Computed properties of PbTi2ZrO6 (I-42m)

This crystal was derived from BaAl2ZrO6 (I-42m; itself made from LaAlO3 by substitution) by replacing Ba by Pb, then replacing Al by Ti.

How was it computed?
PBEsol: plane-wave DFT (VASP), gave the structure
MACE-MPA-0: machine-learned potential, relaxed for itself
r2SCAN: meta-GGA DFT (VASP), at the PBEsol geometry

Computing times, on virtual CPUs of a shared server
Method | k-points | One run
PBEsol (VASP) | 9×9×9 | 3.4 min on 4 CPUs
r2SCAN (VASP) | 9×9×9 | 9.9 min on 4 CPUs
MACE-MPA-0 | n/a | under 1 s on 1 CPU
One run is the wall time to compute the 10-atom cell from scratch, at fixed geometry with those k-points, plus any analysis of its bands, orbitals and charges, which differs between methods.

A machine-learned potential finds that this structure, once disturbed, distorts and gains at least 69 meV per atom. The density of states is a broadened average over interpolated bands, and can be 20% or more from the value at the Fermi level itself. PBEsol often misses the gap of magnetic compounds like this one. Bulk PbTi2ZrO6 was computed with parallel spins. At its relaxed geometry under PBEsol, the lower of two antiparallel starts ends within 15 meV per magnetic atom, so the true order is left open.

Where are the atoms?
The crystal is tetragonal, I-42m (No. 121), with a = 5.377 Å, c = 7.908 Å. Its sites are O 8i (0.324, 0.324, 0.210), 4c (0, 1/2, 0); Ti 4d (0, 1/2, 1/4); Zr 2b (0, 0, 1/2); Pb 2a (0, 0, 0).

What is known of its stability?
At 0 K, MACE-MPA-0 finds it unstable, with imaginary vibration at the zone centre (down to 194i cm⁻¹).

What does the calculation predict?
Property | Method and value
Formation energy (eV/atom) | PBEsol gives −2.621, MACE-MPA-0 gives −2.664
Spin moment per atom (μB) | PBEsol gives 0.11, r2SCAN gives 0.20
Volume per atom (Å³) | PBEsol gives 11.43, MACE-MPA-0 gives 11.92
Density of states at E_F (states/eV per atom) | PBEsol gives 0.57, r2SCAN gives 0.36

It has no band gap in PBEsol, and the states at the Fermi level are mainly Ti d and Zr d.